Relaxed structures: HfNi2Si2

In HfNi2Si2, one Si atom in 18 was replaced by Ge or As. All runs used one cell of 45 atoms, in which the atoms and the lattice relaxed.

HfNi2Si2 (I4/mmm), relaxed in BEEF-vdW (VASP):
{"group": "I4/mmm", "cell": {"a": 3.753, "c": 9.702}, "sites": [["Hf", "2a", 0, 0, 0], ["Ni", "4d", 0, 0.5, 0.25], ["Si", "4e", 0, 0, 0.3817]]}

HfNi2Si2 (I4/mmm), relaxed in HISS (our DFT code):
{"group": "I4/mmm", "cell": {"a": 3.733, "c": 9.464}, "sites": [["Hf", "2a", 0, 0, 0], ["Ni", "4d", 0, 0.5, 0.25], ["Si", "4e", 0, 0, 0.3785]]}

Ge substituting for Si in HfNi2Si2 (I4/mmm), 1 in 18, relaxed in r2SCAN (our DFT code):
{"group": "I4mm", "cell": {"a": 11.198, "c": 9.622}, "sites": [["Ge", "2a", 0, 0, 0.0496], ["Hf", "2a", 0, 0, 0.6652], ["Hf", "8c", 0.1682, 0.1682, 0.1682], ["Hf", "8d", 0, 0.3334, 0.6667], ["Ni", "4b", 0, 0.5, 0.417], ["Ni", "8d", 0, 0.1678, 0.4175], ["Ni", "8d", 0, 0.1694, 0.9129], ["Ni", "16e", 0.1666, 0.3333, 0.9167], ["Si", "2a", 0, 0, 0.2927], ["Si", "8c", 0.1669, 0.1669, 0.7859], ["Si", "8c", 0.1669, 0.1669, 0.5466], ["Si", "8d", 0, 0.3332, 0.047], ["Si", "8d", 0, 0.3336, 0.2865]]}

Ge substituting for Si in HfNi2Si2 (I4/mmm), 1 in 18, relaxed in PBEsol (our DFT code):
{"group": "I4mm", "cell": {"a": 11.161, "c": 9.608}, "sites": [["Ge", "2a", 0, 0, 0.0498], ["Hf", "2a", 0, 0, 0.6654], ["Hf", "8c", 0.168, 0.168, 0.168], ["Hf", "8d", 0, 0.3334, 0.6667], ["Ni", "4b", 0, 0.5, 0.417], ["Ni", "8d", 0, 0.1678, 0.4176], ["Ni", "8d", 0, 0.1693, 0.9129], ["Ni", "16e", 0.1666, 0.3333, 0.9167], ["Si", "2a", 0, 0, 0.2925], ["Si", "8c", 0.1669, 0.1669, 0.5468], ["Si", "8c", 0.167, 0.167, 0.7856], ["Si", "8d", 0, 0.3332, 0.0472], ["Si", "8d", 0, 0.3337, 0.2862]]}

Ge substituting for Si in HfNi2Si2 (I4/mmm), 1 in 18, relaxed in BEEF-vdW (VASP):
{"group": "I4mm", "cell": {"a": 11.275, "c": 9.719}, "sites": [["Ge", "2a", 0, 0, 0.0505], ["Hf", "2a", 0, 0, 0.6653], ["Hf", "8c", 0.1681, 0.1681, 0.1682], ["Hf", "8d", 0, 0.3335, 0.6667], ["Ni", "4b", 0, 0.5, 0.4171], ["Ni", "8d", 0, 0.1679, 0.4177], ["Ni", "8d", 0, 0.1696, 0.9125], ["Ni", "16e", 0.1666, 0.3333, 0.9168], ["Si", "2a", 0, 0, 0.2915], ["Si", "8c", 0.1669, 0.1669, 0.5482], ["Si", "8c", 0.167, 0.167, 0.7843], ["Si", "8d", 0, 0.3332, 0.0486], ["Si", "8d", 0, 0.3336, 0.285]]}

Ge substituting for Si in HfNi2Si2 (I4/mmm), 1 in 18, relaxed in HISS (our DFT code):
{"group": "I4mm", "cell": {"a": 11.216, "c": 9.477}, "sites": [["Ge", "2a", 0, 0, 0.0482], ["Hf", "2a", 0, 0, 0.6655], ["Hf", "8c", 0.1678, 0.1678, 0.1678], ["Hf", "8d", 0, 0.3334, 0.6668], ["Ni", "4b", 0, 0.5, 0.4169], ["Ni", "8d", 0, 0.1678, 0.4177], ["Ni", "8d", 0, 0.1696, 0.9129], ["Ni", "16e", 0.1666, 0.3334, 0.9167], ["Si", "2a", 0, 0, 0.2946], ["Si", "8c", 0.1669, 0.1669, 0.545], ["Si", "8c", 0.1669, 0.1669, 0.7876], ["Si", "8d", 0, 0.3333, 0.0453], ["Si", "8d", 0, 0.3335, 0.288]]}

Ge substituting for Si in HfNi2Si2 (I4/mmm), 1 in 18, relaxed in HSE06 (our DFT code):
{"group": "I4mm", "cell": {"a": 11.25, "c": 9.545}, "sites": [["Ge", "2a", 0, 0, 0.0483], ["Hf", "2a", 0, 0, 0.6654], ["Hf", "8c", 0.1679, 0.1679, 0.1679], ["Hf", "8d", 0, 0.3334, 0.6668], ["Ni", "4b", 0, 0.5, 0.4169], ["Ni", "8d", 0, 0.1678, 0.4177], ["Ni", "8d", 0, 0.1697, 0.9128], ["Ni", "16e", 0.1666, 0.3334, 0.9167], ["Si", "2a", 0, 0, 0.2942], ["Si", "8c", 0.1669, 0.1669, 0.5454], ["Si", "8c", 0.1669, 0.1669, 0.7872], ["Si", "8d", 0, 0.3333, 0.0458], ["Si", "8d", 0, 0.3336, 0.2876]]}

As substituting for Si in HfNi2Si2 (I4/mmm), 1 in 18, relaxed in r2SCAN (our DFT code):
{"group": "I4mm", "cell": {"a": 11.2, "c": 9.618}, "sites": [["As", "2a", 0, 0, 0.0518], ["Hf", "2a", 0, 0, 0.6632], ["Hf", "8c", 0.1685, 0.1685, 0.1688], ["Hf", "8d", 0, 0.333, 0.6666], ["Ni", "4b", 0, 0.5, 0.417], ["Ni", "8d", 0, 0.1683, 0.4168], ["Ni", "8d", 0, 0.1685, 0.9141], ["Ni", "16e", 0.1663, 0.3328, 0.9163], ["Si", "2a", 0, 0, 0.2957], ["Si", "8c", 0.1665, 0.1665, 0.7853], ["Si", "8c", 0.167, 0.167, 0.546], ["Si", "8d", 0, 0.3337, 0.047], ["Si", "8d", 0, 0.3341, 0.2865]]}

As substituting for Si in HfNi2Si2 (I4/mmm), 1 in 18, relaxed in PBEsol (our DFT code):
{"group": "I4mm", "cell": {"a": 11.161, "c": 9.605}, "sites": [["As", "2a", 0, 0, 0.0519], ["Hf", "2a", 0, 0, 0.6637], ["Hf", "8c", 0.168, 0.168, 0.1684], ["Hf", "8d", 0, 0.333, 0.6666], ["Ni", "4b", 0, 0.5, 0.4169], ["Ni", "8d", 0, 0.1682, 0.9143], ["Ni", "8d", 0, 0.1684, 0.417], ["Ni", "16e", 0.1663, 0.3329, 0.9163], ["Si", "2a", 0, 0, 0.2955], ["Si", "8c", 0.1666, 0.1666, 0.7851], ["Si", "8c", 0.167, 0.167, 0.5463], ["Si", "8d", 0, 0.3337, 0.0471], ["Si", "8d", 0, 0.3341, 0.2862]]}

As substituting for Si in HfNi2Si2 (I4/mmm), 1 in 18, relaxed in BEEF-vdW (VASP):
{"group": "I4mm", "cell": {"a": 11.277, "c": 9.718}, "sites": [["As", "2a", 0, 0, 0.0529], ["Hf", "2a", 0, 0, 0.6635], ["Hf", "8c", 0.1683, 0.1683, 0.1688], ["Hf", "8d", 0, 0.333, 0.6666], ["Ni", "4b", 0, 0.5, 0.4171], ["Ni", "8d", 0, 0.1685, 0.4171], ["Ni", "8d", 0, 0.1687, 0.9135], ["Ni", "16e", 0.1663, 0.3329, 0.9164], ["Si", "2a", 0, 0, 0.2948], ["Si", "8c", 0.1667, 0.1667, 0.7837], ["Si", "8c", 0.167, 0.167, 0.5476], ["Si", "8d", 0, 0.3336, 0.0486], ["Si", "8d", 0, 0.3341, 0.285]]}

As substituting for Si in HfNi2Si2 (I4/mmm), 1 in 18, relaxed in r2SCAN+rVV10 (our DFT code):
{"group": "I4mm", "cell": {"a": 11.172, "c": 9.597}, "sites": [["As", "2a", 0, 0, 0.0518], ["Hf", "2a", 0, 0, 0.6633], ["Hf", "8c", 0.1684, 0.1684, 0.1687], ["Hf", "8d", 0, 0.3329, 0.6666], ["Ni", "4b", 0, 0.5, 0.417], ["Ni", "8d", 0, 0.1683, 0.4168], ["Ni", "8d", 0, 0.1684, 0.9142], ["Ni", "16e", 0.1664, 0.3328, 0.9163], ["Si", "2a", 0, 0, 0.2955], ["Si", "8c", 0.1665, 0.1665, 0.7853], ["Si", "8c", 0.167, 0.167, 0.5461], ["Si", "8d", 0, 0.3337, 0.047], ["Si", "8d", 0, 0.3341, 0.2864]]}

As substituting for Si in HfNi2Si2 (I4/mmm), 1 in 18, relaxed in HISS (our DFT code):
{"group": "I4mm", "cell": {"a": 11.226, "c": 9.46}, "sites": [["As", "2a", 0, 0, 0.0509], ["Hf", "2a", 0, 0, 0.6637], ["Hf", "8c", 0.1678, 0.1678, 0.1684], ["Hf", "8d", 0, 0.3326, 0.6667], ["Ni", "4b", 0, 0.5, 0.4169], ["Ni", "8d", 0, 0.1683, 0.9148], ["Ni", "8d", 0, 0.1684, 0.4165], ["Ni", "16e", 0.1662, 0.3328, 0.9163], ["Si", "2a", 0, 0, 0.298], ["Si", "8c", 0.1665, 0.1665, 0.7871], ["Si", "8c", 0.167, 0.167, 0.544], ["Si", "8d", 0, 0.3339, 0.0451], ["Si", "8d", 0, 0.3341, 0.2883]]}

As substituting for Si in HfNi2Si2 (I4/mmm), 1 in 18, relaxed in HSE06 (our DFT code):
{"group": "I4mm", "cell": {"a": 11.258, "c": 9.529}, "sites": [["As", "2a", 0, 0, 0.0509], ["Hf", "2a", 0, 0, 0.6637], ["Hf", "8c", 0.1679, 0.1679, 0.1685], ["Hf", "8d", 0, 0.3327, 0.6667], ["Ni", "4b", 0, 0.5, 0.4168], ["Ni", "8d", 0, 0.1684, 0.9146], ["Ni", "8d", 0, 0.1684, 0.4166], ["Ni", "16e", 0.1662, 0.3328, 0.9163], ["Si", "2a", 0, 0, 0.2976], ["Si", "8c", 0.1665, 0.1665, 0.7867], ["Si", "8c", 0.167, 0.167, 0.5445], ["Si", "8d", 0, 0.3338, 0.0455], ["Si", "8d", 0, 0.3342, 0.2878]]}
